Crystal record: Cr3Hf2Ta3C8 (P2/m)

The starting structure is that of TaC (Fm-3m), with 3/8 of the Ta replaced by Cr and 1/4 of the Ta replaced by Hf in one ordered arrangement.

How was it computed?
Structure relaxed by PBEsol in our DFT code. Also run on that structure: the hybrid HSE06 (our DFT code).

Computing times, on virtual CPUs of a shared AMD EPYC server
Method | k-points | One run
PBEsol (our DFT code) | 6×10×3 | 2 min on 1 CPU
r2SCAN (VASP) | 6×10×3 | not given
HSE06 (our DFT code) | 6×10×3 | 94 s on 12 CPUs
HISS (our DFT code) | 6×10×3 | 89 s on 12 CPUs
PBEsol+DMFT (w2dynamics) | 12×6×4 | not given
One run is the wall time to compute the 16-atom cell from scratch, at fixed geometry with those k-points, plus any analysis of its bands, orbitals and charges, which differs between methods. DMFT's k-points and times are for primitive cells, which can have fewer atoms, and one run covers its bands and all the iterations of its loop.

The formation energy's elemental references include diamond-cubic C. HSE06 tends to make a metal's bands too wide and its moments too large, so a GGA is often nearer to measurement. Bulk Cr3Hf2Ta3C8 was computed with parallel spins. At its relaxed geometry under PBEsol, the lower of two antiparallel starts ends within 15 meV per magnetic atom, so the true order is left open. The k-mesh alone can make changes of about 3% in the density of states, so its trend here is hardly resolved.

Where are the atoms?
The crystal is monoclinic (P2/m). Its primitive cell in POSCAR format:
Cr3Hf2Ta3C8
1.0
-0.9478 0 -5.2789
0 3.121 0
10.0137 0 -0.0002
C Cr Hf Ta
8 3 2 3
Direct
0.8846 0 0.1206
0.1154 0 0.8794
0.3743 0 0.6098
0.6258 0 0.3902
0.3657 0.5 0.1253
0.6343 0.5 0.8747
0.8652 0.5 0.6106
0.1348 0.5 0.3894
0 0 0.5
0 0.5 0
0.5 0.5 0.5
0.7556 0.5 0.2587
0.2444 0.5 0.7413
0.2523 0 0.2578
0.5 0 0
0.7477 0 0.7422

What is known of its stability?
At 0 K, PBEsol finds no imaginary vibration at the zone centre, though the machine-learned potential PET-OMat-S finds it unstable, with imaginary vibration at the zone centre (down to 92i cm⁻¹).

What does the calculation predict?
Property | PBEsol | HSE06
Formation energy (eV/atom) | −0.432 | n/a
Spin moment per atom (μB) | 0.29 | 0.47
Volume per atom (Å³) | 10.31 | n/a
Bulk modulus (GPa) | 282 | n/a

It has no band gap in PBEsol. It has none in HSE06 or HISS either. Dynamical mean-field theory (PBEsol+DMFT in w2dynamics; U = 4.5 eV and J = 0.7 eV on Cr d) describes the paramagnet at 600 K. Such results depend on U and J. The paramagnet is a bad metal, in which d electrons of Cr scatter too strongly to form quasiparticles, so it has no mass enhancement. It has unscreened d moments of up to 1.4 μB.